Relaxed structures: WSe2

Shear strain was applied to WSe2 between [11-20] and [1-100]. The strain is the decrease of the right angle between them, in hundredths of a radian. Only the atoms relaxed in the strained cells.

WSe2 (P63/mmc), +1.2% shear strain between [11-20] and [1-100], relaxed in HSE06+D3 (VASP):
{"group": "P2_1/m", "cell": {"a": 3.25, "b": 13.132, "c": 3.267, "beta": 119.48}, "sites": [["Se", "4f", 0.3337, 0.1234, 0.6686], ["W", "2e", 0.3329, 0.75, 0.6661]]}

WSe2 (P63/mmc), +1.2% shear strain between [11-20] and [1-100], relaxed in rVV10 (VASP):
{"group": "P2_1/m", "cell": {"a": 3.342, "b": 13.211, "c": 3.36, "beta": 119.48}, "sites": [["Se", "4f", 0.3331, 0.1213, 0.6686], ["W", "2e", 0.3335, 0.75, 0.6661]]}

WSe2 (P63/mmc), +1.2% shear strain between [11-20] and [1-100], relaxed in r2SCAN+D3(BJ) (our DFT code):
{"group": "P2_1/m", "cell": {"a": 3.28, "b": 13.077, "c": 3.297, "beta": 119.48}, "sites": [["Se", "4f", 0.334, 0.1228, 0.6692], ["W", "2e", 0.3326, 0.75, 0.6655]]}

WSe2 (P63/mmc), +2.4% shear strain between [11-20] and [1-100], relaxed in HSE06+D3 (VASP):
{"group": "P2_1/m", "cell": {"a": 3.233, "b": 13.132, "c": 3.267, "beta": 118.97}, "sites": [["Se", "4f", 0.3339, 0.1234, 0.6707], ["W", "2e", 0.3326, 0.75, 0.6652]]}

WSe2 (P63/mmc), +2.4% shear strain between [11-20] and [1-100], relaxed in rVV10 (VASP):
{"group": "P2_1/m", "cell": {"a": 3.325, "b": 13.211, "c": 3.36, "beta": 118.97}, "sites": [["Se", "4f", 0.3331, 0.1213, 0.6707], ["W", "2e", 0.3335, 0.75, 0.6654]]}

WSe2 (P63/mmc), +2.4% shear strain between [11-20] and [1-100], relaxed in r2SCAN+D3(BJ) (our DFT code):
{"group": "P2_1/m", "cell": {"a": 3.263, "b": 13.077, "c": 3.297, "beta": 118.97}, "sites": [["Se", "4f", 0.3334, 0.1228, 0.6707], ["W", "2e", 0.3331, 0.75, 0.6652]]}

WSe2 (P63/mmc), +3.6% shear strain between [11-20] and [1-100], relaxed in HSE06+D3 (VASP):
{"group": "P2_1/m", "cell": {"a": 3.216, "b": 13.132, "c": 3.267, "beta": 118.44}, "sites": [["Se", "4f", 0.3332, 0.1234, 0.6719], ["W", "2e", 0.3332, 0.75, 0.6653]]}

WSe2 (P63/mmc), +3.6% shear strain between [11-20] and [1-100], relaxed in rVV10 (VASP):
{"group": "P2_1/m", "cell": {"a": 3.307, "b": 13.211, "c": 3.36, "beta": 118.44}, "sites": [["Se", "4f", 0.3327, 0.1213, 0.6724], ["W", "2e", 0.3337, 0.75, 0.6649]]}

WSe2 (P63/mmc), +3.6% shear strain between [11-20] and [1-100], relaxed in r2SCAN+D3(BJ) (our DFT code):
{"group": "P2_1/m", "cell": {"a": 3.246, "b": 13.077, "c": 3.298, "beta": 118.44}, "sites": [["Se", "4f", 0.3334, 0.1228, 0.6725], ["W", "2e", 0.333, 0.75, 0.6647]]}

WSe2 (P63/mmc), +3.6% shear strain between [11-20] and [1-100], relaxed in LDA (GPAW):
{"group": "P2_1/m", "cell": {"a": 3.198, "b": 12.812, "c": 3.249, "beta": 118.44}, "sites": [["Se", "4f", 0.3329, 0.12, 0.6715], ["W", "2e", 0.3335, 0.75, 0.6661]]}

WSe2 (P63/mmc), +3.6% shear strain between [11-20] and [1-100], relaxed in optB88-vdW (CP2K):
{"group": "P2_1/m", "cell": {"a": 3.289, "b": 13.309, "c": 3.342, "beta": 118.44}, "sites": [["Se", "4f", 0.3333, 0.1234, 0.6719], ["W", "2e", 0.3331, 0.75, 0.6654]]}
